Relaxed structures: Mo2CoNiP2

Biaxial strain was applied to Mo2CoNiP2 in the (0001) plane. Positive strain is tensile. The atoms and the rest of the lattice relaxed, so that the only stress is the imposed one.

Mo2CoNiP2 (P-62m), -1% biaxial strain in the (0001) plane, relaxed in PBE (VASP):
{"group": "P-62m", "cell": {"a": 5.75, "c": 7.631}, "sites": [["Co", "3g", 0, 0.2564, 0.5], ["Mo", "6i", 0, 0.5868, 0.2507], ["Ni", "3f", 0, 0.2509, 0], ["P", "2c", "1/3", "2/3", 0], ["P", "2d", "1/3", "2/3", 0.5], ["P", "2e", 0, 0, 0.2575]]}

Mo2CoNiP2 (P-62m), -0.5% biaxial strain in the (0001) plane, relaxed in PBE (VASP):
{"group": "P-62m", "cell": {"a": 5.779, "c": 7.597}, "sites": [["Co", "3g", 0, 0.2568, 0.5], ["Mo", "6i", 0, 0.5875, 0.2508], ["Ni", "3f", 0, 0.2512, 0], ["P", "2c", "1/3", "2/3", 0], ["P", "2d", "1/3", "2/3", 0.5], ["P", "2e", 0, 0, 0.2572]]}

Mo2CoNiP2 (P-62m), +0.5% biaxial strain in the (0001) plane, relaxed in PBE (VASP):
{"group": "P-62m", "cell": {"a": 5.837, "c": 7.528}, "sites": [["Co", "3g", 0, 0.2574, 0.5], ["Mo", "6i", 0, 0.5887, 0.2507], ["Ni", "3f", 0, 0.2516, 0], ["P", "2c", "1/3", "2/3", 0], ["P", "2d", "1/3", "2/3", 0.5], ["P", "2e", 0, 0, 0.2567]]}

Mo2CoNiP2 (P-62m), +1% biaxial strain in the (0001) plane, relaxed in PBE (VASP):
{"group": "P-62m", "cell": {"a": 5.866, "c": 7.491}, "sites": [["Co", "3g", 0, 0.2577, 0.5], ["Mo", "6i", 0, 0.5893, 0.2507], ["Ni", "3f", 0, 0.2519, 0], ["P", "2c", "1/3", "2/3", 0], ["P", "2d", "1/3", "2/3", 0.5], ["P", "2e", 0, 0, 0.2565]]}

Mo2CoNiP2 (P-62m), +1% biaxial strain in the (0001) plane, other dimensions held, relaxed in PBE (VASP):
{"group": "P-62m", "cell": {"a": 5.866, "c": 7.563}, "sites": [["Co", "3g", 0, 0.2581, 0.5], ["Mo", "6i", 0, 0.5893, 0.2508], ["Ni", "3f", 0, 0.2523, 0], ["P", "2c", "1/3", "2/3", 0], ["P", "2d", "1/3", "2/3", 0.5], ["P", "2e", 0, 0, 0.2569]]}
